Relaxed structures: Sb2SSeTe

Biaxial strain was applied to Sb2SSeTe in the (010) plane. Positive strain is tensile. Indices refer to the conventional cell of the ordered crystal (P21/m). The atoms and the rest of the lattice relaxed, so that the only stress is the imposed one.

Sb2SSeTe (P21/m), relaxed in rVV10:
{"group": "P2_1/m", "cell": {"a": 7.229, "b": 4.166, "c": 10.272, "beta": 105.11}, "sites": [["S", "2e", 0.0312, 0.25, 0.3294], ["Sb", "2e", 0.1423, 0.75, 0.1851], ["Sb", "2e", 0.328, 0.75, 0.8022], ["Se", "2e", 0.2454, 0.25, 0.007], ["Te", "2e", 0.4358, 0.25, 0.627]]}

Sb2SSeTe (P21/m), relaxed in HSE06+D3(BJ):
{"group": "P2_1/m", "cell": {"a": 6.97, "b": 4.013, "c": 9.914, "beta": 104.93}, "sites": [["S", "2e", 0.0296, 0.25, 0.3318], ["Sb", "2e", 0.142, 0.75, 0.187], ["Sb", "2e", 0.3324, 0.75, 0.8054], ["Se", "2e", 0.2454, 0.25, 0.0068], ["Te", "2e", 0.4369, 0.25, 0.6255]]}

Sb2SSeTe (P21/m), +1% biaxial strain in the (010) plane, relaxed in r2SCAN+D3(BJ):
{"group": "P2_1/m", "cell": {"a": 7.174, "b": 4.06, "c": 10.438, "beta": 104.75}, "sites": [["S", "2e", 0.02, 0.25, 0.3157], ["Sb", "2e", 0.1305, 0.75, 0.1736], ["Sb", "2e", 0.3328, 0.75, 0.8029], ["Se", "2e", 0.2382, 0.25, 0.004], ["Te", "2e", 0.4398, 0.25, 0.6362]]}

Sb2SSeTe (P21/m), +1% biaxial strain in the (010) plane, relaxed in rVV10:
{"group": "P2_1/m", "cell": {"a": 7.3, "b": 4.149, "c": 10.374, "beta": 105.11}, "sites": [["S", "2e", 0.0266, 0.25, 0.3262], ["Sb", "2e", 0.1378, 0.75, 0.182], ["Sb", "2e", 0.3288, 0.75, 0.8011], ["Se", "2e", 0.2429, 0.25, 0.0065], ["Te", "2e", 0.4382, 0.25, 0.629]]}

Sb2SSeTe (P21/m), +1% biaxial strain in the (010) plane, relaxed in HSE06+D3(BJ):
{"group": "P2_1/m", "cell": {"a": 7.045, "b": 3.998, "c": 10.011, "beta": 104.95}, "sites": [["S", "2e", 0.0243, 0.25, 0.3282], ["Sb", "2e", 0.1365, 0.75, 0.1834], ["Sb", "2e", 0.3337, 0.75, 0.8041], ["Se", "2e", 0.2428, 0.25, 0.006], ["Te", "2e", 0.4394, 0.25, 0.6276]]}

Sb2SSeTe (P21/m), +2% biaxial strain in the (010) plane, relaxed in r2SCAN+D3(BJ):
{"group": "P2_1/m", "cell": {"a": 7.245, "b": 4.05, "c": 10.542, "beta": 104.75}, "sites": [["S", "2e", 0.0145, 0.25, 0.3122], ["Sb", "2e", 0.1248, 0.75, 0.1709], ["Sb", "2e", 0.3346, 0.75, 0.802], ["Se", "2e", 0.2347, 0.25, 0.0039], ["Te", "2e", 0.4405, 0.25, 0.638]]}

Sb2SSeTe (P21/m), +2% biaxial strain in the (010) plane, relaxed in rVV10:
{"group": "P2_1/m", "cell": {"a": 7.373, "b": 4.135, "c": 10.477, "beta": 105.11}, "sites": [["S", "2e", 0.0215, 0.25, 0.3228], ["Sb", "2e", 0.1326, 0.75, 0.179], ["Sb", "2e", 0.3301, 0.75, 0.8001], ["Se", "2e", 0.2399, 0.25, 0.0061], ["Te", "2e", 0.4402, 0.25, 0.6311]]}

Sb2SSeTe (P21/m), +2% biaxial strain in the (010) plane, relaxed in HSE06+D3(BJ):
{"group": "P2_1/m", "cell": {"a": 7.115, "b": 3.986, "c": 10.11, "beta": 104.95}, "sites": [["S", "2e", 0.0188, 0.25, 0.3242], ["Sb", "2e", 0.1305, 0.75, 0.18], ["Sb", "2e", 0.3357, 0.75, 0.8029], ["Se", "2e", 0.2396, 0.25, 0.0053], ["Te", "2e", 0.4412, 0.25, 0.6295]]}

Sb2SSeTe (P21/m), +3% biaxial strain in the (010) plane, relaxed in r2SCAN+D3(BJ) (doubtful):
{"group": "P2_1/m", "cell": {"a": 7.316, "b": 4.04, "c": 10.645, "beta": 104.75}, "sites": [["S", "2e", 0.0091, 0.25, 0.3087], ["Sb", "2e", 0.1196, 0.75, 0.1686], ["Sb", "2e", 0.3365, 0.75, 0.8016], ["Se", "2e", 0.2313, 0.25, 0.0039], ["Te", "2e", 0.4407, 0.25, 0.6398]]}

Sb2SSeTe (P21/m), +3% biaxial strain in the (010) plane, relaxed in rVV10:
{"group": "P2_1/m", "cell": {"a": 7.445, "b": 4.121, "c": 10.58, "beta": 105.11}, "sites": [["S", "2e", 0.0161, 0.25, 0.3194], ["Sb", "2e", 0.1271, 0.75, 0.1762], ["Sb", "2e", 0.3318, 0.75, 0.7994], ["Se", "2e", 0.2367, 0.25, 0.0058], ["Te", "2e", 0.4417, 0.25, 0.6332]]}

Sb2SSeTe (P21/m), +3% biaxial strain in the (010) plane, relaxed in HSE06+D3(BJ):
{"group": "P2_1/m", "cell": {"a": 7.184, "b": 3.975, "c": 10.209, "beta": 104.95}, "sites": [["S", "2e", 0.0129, 0.25, 0.3206], ["Sb", "2e", 0.1245, 0.75, 0.1769], ["Sb", "2e", 0.3378, 0.75, 0.8019], ["Se", "2e", 0.2365, 0.25, 0.005], ["Te", "2e", 0.4427, 0.25, 0.6314]]}

Sb2SSeTe (P21/m), +3% biaxial strain in the (010) plane, other dimensions held, relaxed in r2SCAN+D3(BJ):
{"group": "P2_1/m", "cell": {"a": 7.316, "b": 4.072, "c": 10.645, "beta": 104.75}, "sites": [["S", "2e", 0.0101, 0.25, 0.3077], ["Sb", "2e", 0.1201, 0.75, 0.168], ["Sb", "2e", 0.3354, 0.75, 0.8017], ["Se", "2e", 0.2309, 0.25, 0.0039], ["Te", "2e", 0.4391, 0.25, 0.6406]]}

Sb2SSeTe (P21/m), +3% biaxial strain in the (010) plane, other dimensions held, relaxed in rVV10:
{"group": "P2_1/m", "cell": {"a": 7.445, "b": 4.166, "c": 10.58, "beta": 105.11}, "sites": [["S", "2e", 0.0172, 0.25, 0.3181], ["Sb", "2e", 0.1274, 0.75, 0.1751], ["Sb", "2e", 0.3305, 0.75, 0.7988], ["Se", "2e", 0.2362, 0.25, 0.006], ["Te", "2e", 0.4403, 0.25, 0.6339]]}

Sb2SSeTe (P21/m), +3% biaxial strain in the (010) plane, other dimensions held, relaxed in HSE06+D3(BJ):
{"group": "P2_1/m", "cell": {"a": 7.184, "b": 4.013, "c": 10.209, "beta": 104.95}, "sites": [["S", "2e", 0.0141, 0.25, 0.3192], ["Sb", "2e", 0.1249, 0.75, 0.1759], ["Sb", "2e", 0.3365, 0.75, 0.8017], ["Se", "2e", 0.2362, 0.25, 0.005], ["Te", "2e", 0.441, 0.25, 0.6321]]}
